Crystal record: Sr2Rh4NiSn3 (P-4m2)

Sr2Rh4NiSn3 was modelled from Sr2Rh4NiSb3 (P-4m2) by replacing Sb by Sn.

Method
PBEsol: plane-wave DFT (VASP), gave the structure
MACE-MPA-0: machine-learned potential, relaxed for itself

Computing times, on virtual CPUs of a shared Intel Xeon server
Method | k-points | One run
PBEsol (VASP) | 8×8×3 | not given
r2SCAN (GPAW) | 8×8×3 | 3.6 min on 8 CPUs
MACE-MPA-0 | n/a | under 1 s on 1 CPU
PBEsol+DMFT (w2dynamics) | 8×8×4 | not given
One run is the wall time to compute the 10-atom cell from scratch, at fixed geometry with those k-points, plus any analysis of its bands, orbitals and charges, which differs between methods. DMFT's k-points and times are for primitive cells, which can have fewer atoms, and one run covers its bands and all the iterations of its loop.

The properties listed below are for a state with no moment on Ni. The density of states is a broadened average over interpolated bands, and can be 20% or more from the value at the Fermi level itself.

Structure
The crystal is tetragonal (P-4m2). Its primitive cell in extended XYZ format, in Å:
10
Lattice="4.3538 0 0 0 4.3538 0 0 0 10.8199" pbc="T T T"
Ni 0 0 0
Sr 0 2.177 2.63
Sr 2.177 0 8.189
Rh 2.177 2.177 5.41
Rh 0 0 5.41
Rh 0 2.177 9.459
Rh 2.177 0 1.361
Sn 2.177 2.177 0
Sn 0 2.177 6.836
Sn 2.177 0 3.984

Properties
Property | Method and value
Formation energy (eV/atom) | PBEsol gives −0.467, MACE-MPA-0 gives −0.500
Volume per atom (Å³) | PBEsol gives 20.51, MACE-MPA-0 gives 21.53
Bulk modulus (GPa) | MACE-MPA-0 gives 79
Density of states at E_F (states/eV per atom) | PBEsol gives 0.63

It has no band gap in PBEsol, and the states at the Fermi level are mainly Rh d and Ni d. Dynamical mean-field theory (PBEsol+DMFT in w2dynamics; U = 8.5 eV and J = 0.93 eV on Ni d; U = 4.5 eV and J = 0.67 eV on Rh d) describes the paramagnet at 600 K. Such results depend on U and J. The paramagnet is a Fermi liquid. It has a mass enhancement of 1.6 and no large unscreened d moment.

Stability
At 0 K, MACE-MPA-0 finds no imaginary vibration in a supercell of 40 atoms.